Relaxed structures: HfNbS4

Sheets with different numbers of (100) layers were taken from layered HfNbS4, stacked as in the bulk. Indices refer to the conventional cell of the ordered crystal (P2/m). On the hexagonal axes of the simpler crystal in which Nb and Hf aren't told apart, (100) is of the type {0001}. Each sheet stands free in vacuum, and its atoms and in-plane lattice relaxed.

A sheet of HfNbS4 (P2/m), 3 layers, relaxed in PBE+D3(BJ) (VASP):
18
Lattice="3.4438 0 0 0 6.0037 0 0 0 27.4814" pbc="T T F"
S 1.722 0.97 6.491
S 0 4.047 6.478
Nb 0 0.004 8.007
Hf 1.722 3.003 7.992
S 0 1.963 9.511
S 1.722 5.032 9.504
S 1.722 0.954 12.236
S 0 4.027 12.227
Hf 1.722 2.984 13.741
Nb 0 5.986 13.741
S 1.722 5.014 15.245
S 0 1.941 15.255
S 1.722 0.936 17.977
S 0 4.005 17.971
Hf 1.722 2.965 19.489
Nb 0 5.964 19.475
S 0 1.921 21.003
S 1.722 4.998 20.991
